Trigonal MgYAg2Si2 from first principles

This crystal was built from MgYPt2Si2 (P-3m1) by replacing Pt by Ag.

Method
The geometry is from r2SCAN (our DFT code, 500 eV cutoff) under symmetry constraints. Values from PBEsol (our DFT code) follow a separate relaxation.

Computing times, on virtual CPUs of a shared AMD EPYC server
Method | k-points | One run
r2SCAN (our DFT code) | 9×9×5 | 30 s on 1 CPU
PBEsol (our DFT code) | 9×9×5 | 21 s on 1 CPU
MS-PBEl (VASP) | 9×9×5 | not given
SCAN (VASP) | 9×9×5 | not given
HSE06 (our DFT code) | 7×7×4 | 44 s on 2 CPUs
One run is the wall time to compute the 6-atom cell from scratch, at fixed geometry with those k-points, plus any analysis of its bands, orbitals and charges, which differs between methods.

The plasma energy is the unscreened one, from the bands' slopes on the Fermi surface, which was sampled on a fine grid of its own, and not on the k-mesh. It is not the plasmon's energy, which is shifted by transitions between bands. Among metals that have been measured, Drude fits to optical data mostly come within 10% of such values for simple and noble metals. They are up to about 40% lower for transition metals and their compounds, and lower still for strongly correlated ones. The mean over directions is a root mean square. The product ρλ of resistivity and mean free path follows from the Fermi surface alone, which was sampled on a fine grid of its own, and not on the k-mesh. It assumes one mean free path λ for all electrons, and gives neither ρ nor λ by itself. The smaller it is, the less resistivity a thin film's or wire's surfaces add. As a guide to real films it is rough: among metals that have been measured, fits to resistivity against thickness match it for some, and are larger for most, at times tenfold. The mean over directions is a harmonic one.

Structure
The crystal is trigonal (P-3m1). Its primitive cell in extended XYZ format, in Å:
6
Lattice="4.3362 0 0 -2.1681 3.7552 0 0 0 6.9057" pbc="T T T"
Mg 0 0 3.453
Si 0 2.503 5.207
Si 2.168 1.252 1.699
Y 0 0 0
Ag 0 2.503 2.134
Ag 2.168 1.252 4.772

Properties
Formation energy (eV/atom): r2SCAN gives −0.343, PBEsol gives −0.398
Volume per atom (Å³): r2SCAN gives 18.74, PBEsol gives 18.19
Drude plasma energy (mean over directions), in eV: r2SCAN gives 5.12, PBEsol gives 5.09
Resistivity times mean free path, ρλ (mean over directions), in 10⁻¹⁶ Ω m²: r2SCAN gives 15.5, PBEsol gives 15.0

It has no band gap in r2SCAN. It has none in HSE06 either.

Stability
At 0 K, PBEsol finds an imaginary vibration in a supercell of 192 atoms, which may only come from too few k-points, though PBEsol in the program VASP finds no imaginary vibration at the zone centre.